Relaxed structures: InBi

Biaxial strain was applied to InBi in the (110) plane. Positive strain is tensile. The atoms and the rest of the lattice relaxed, so that the only stress is the imposed one.

InBi (P4/nmm), relaxed in r2SCAN (VASP):
{"group": "P4/nmm", "origin": 2, "cell": {"a": 4.873, "c": 5.31}, "sites": [["Bi", "2c", 0.25, 0.25, 0.6429], ["In", "2a", 0.25, 0.75, 0]]}

InBi (P4/nmm), relaxed in mBEEF (VASP):
{"group": "P4/nmm", "origin": 2, "cell": {"a": 4.809, "c": 5.363}, "sites": [["Bi", "2c", 0.25, 0.25, 0.6395], ["In", "2a", 0.25, 0.75, 0]]}

InBi (P4/nmm), relaxed in LDA (SIESTA):
{"group": "P4/nmm", "origin": 2, "cell": {"a": 4.849, "c": 4.956}, "sites": [["Bi", "2c", 0.25, 0.25, 0.6145], ["In", "2a", 0.25, 0.75, 0]]}

InBi (P4/nmm), +0.8% biaxial strain in the (110) plane, relaxed in r2SCAN (VASP):
{"group": "Cmme", "cell": {"a": 6.844, "b": 6.946, "c": 5.352}, "sites": [["Bi", "4g", 0, 0.25, 0.6453], ["In", "4a", 0.25, 0, 0]]}

InBi (P4/nmm), +0.8% biaxial strain in the (110) plane, relaxed in PBEsol (VASP) (doubtful: it relaxed to a cell whose proportions differ from the given one's by over 8%):
{"group": "Cmme", "cell": {"a": 6.865, "b": 6.963, "c": 4.949}, "sites": [["Bi", "4g", 0, 0.25, 0.6096], ["In", "4a", 0.25, 0, 0]]}

InBi (P4/nmm), +0.8% biaxial strain in the (110) plane, relaxed in mBEEF (VASP):
{"group": "Cmme", "cell": {"a": 6.759, "b": 6.855, "c": 5.405}, "sites": [["Bi", "4g", 0, 0.25, 0.6423], ["In", "4a", 0.25, 0, 0]]}

InBi (P4/nmm), +0.8% biaxial strain in the (110) plane, relaxed in LDA (SIESTA):
{"group": "Cmme", "cell": {"a": 6.813, "b": 6.913, "c": 4.996}, "sites": [["Bi", "4g", 0, 0.25, 0.617], ["In", "4a", 0.25, 0, 0]]}

InBi (P4/nmm), +1.6% biaxial strain in the (110) plane, relaxed in r2SCAN (VASP):
{"group": "Cmme", "cell": {"a": 6.798, "b": 7.001, "c": 5.395}, "sites": [["Bi", "4g", 0, 0.25, 0.6479], ["In", "4a", 0.25, 0, 0]]}

InBi (P4/nmm), +1.6% biaxial strain in the (110) plane, relaxed in PBEsol (VASP) (doubtful: it relaxed to a cell whose proportions differ from the given one's by over 8%):
{"group": "Cmme", "cell": {"a": 6.822, "b": 7.018, "c": 4.988}, "sites": [["Bi", "4g", 0, 0.25, 0.6123], ["In", "4a", 0.25, 0, 0]]}

InBi (P4/nmm), +1.6% biaxial strain in the (110) plane, relaxed in mBEEF (VASP):
{"group": "Cmme", "cell": {"a": 6.719, "b": 6.91, "c": 5.448}, "sites": [["Bi", "4g", 0, 0.25, 0.6456], ["In", "4a", 0.25, 0, 0]]}

InBi (P4/nmm), +1.6% biaxial strain in the (110) plane, relaxed in LDA (SIESTA):
{"group": "Cmme", "cell": {"a": 6.772, "b": 6.968, "c": 5.035}, "sites": [["Bi", "4g", 0, 0.25, 0.6196], ["In", "4a", 0.25, 0, 0]]}

InBi (P4/nmm), +2.4% biaxial strain in the (110) plane, relaxed in r2SCAN (VASP):
{"group": "Cmme", "cell": {"a": 6.756, "b": 7.057, "c": 5.437}, "sites": [["Bi", "4g", 0, 0.25, 0.651], ["In", "4a", 0.25, 0, 0]]}

InBi (P4/nmm), +2.4% biaxial strain in the (110) plane, relaxed in PBEsol (VASP) (doubtful: it relaxed to a cell whose proportions differ from the given one's by over 8%):
{"group": "Cmme", "cell": {"a": 6.784, "b": 7.074, "c": 5.027}, "sites": [["Bi", "4g", 0, 0.25, 0.6151], ["In", "4a", 0.25, 0, 0]]}

InBi (P4/nmm), +2.4% biaxial strain in the (110) plane, relaxed in mBEEF (VASP):
{"group": "Cmme", "cell": {"a": 6.678, "b": 6.964, "c": 5.491}, "sites": [["Bi", "4g", 0, 0.25, 0.6491], ["In", "4a", 0.25, 0, 0]]}

InBi (P4/nmm), +2.4% biaxial strain in the (110) plane, relaxed in LDA (SIESTA):
{"group": "Cmme", "cell": {"a": 6.724, "b": 7.023, "c": 5.075}, "sites": [["Bi", "4g", 0, 0.25, 0.6222], ["In", "4a", 0.25, 0, 0]]}

InBi (P4/nmm), +2.4% biaxial strain in the (110) plane, other dimensions held, relaxed in r2SCAN (VASP):
{"group": "Cmme", "cell": {"a": 6.891, "b": 7.057, "c": 5.437}, "sites": [["Bi", "4g", 0, 0.25, 0.6535], ["In", "4a", 0.25, 0, 0]]}

InBi (P4/nmm), +2.4% biaxial strain in the (110) plane, other dimensions held, relaxed in PBEsol (VASP) (doubtful: it relaxed to a cell whose proportions differ from the given one's by over 8%):
{"group": "Cmme", "cell": {"a": 6.908, "b": 7.074, "c": 5.027}, "sites": [["Bi", "4g", 0, 0.25, 0.6178], ["In", "4a", 0.25, 0, 0]]}

InBi (P4/nmm), +2.4% biaxial strain in the (110) plane, other dimensions held, relaxed in mBEEF (VASP):
{"group": "Cmme", "cell": {"a": 6.801, "b": 6.964, "c": 5.491}, "sites": [["Bi", "4g", 0, 0.25, 0.6519], ["In", "4a", 0.25, 0, 0]]}

InBi (P4/nmm), +2.4% biaxial strain in the (110) plane, other dimensions held, relaxed in LDA (SIESTA):
{"group": "Cmme", "cell": {"a": 6.858, "b": 7.023, "c": 5.075}, "sites": [["Bi", "4g", 0, 0.25, 0.6246], ["In", "4a", 0.25, 0, 0]]}
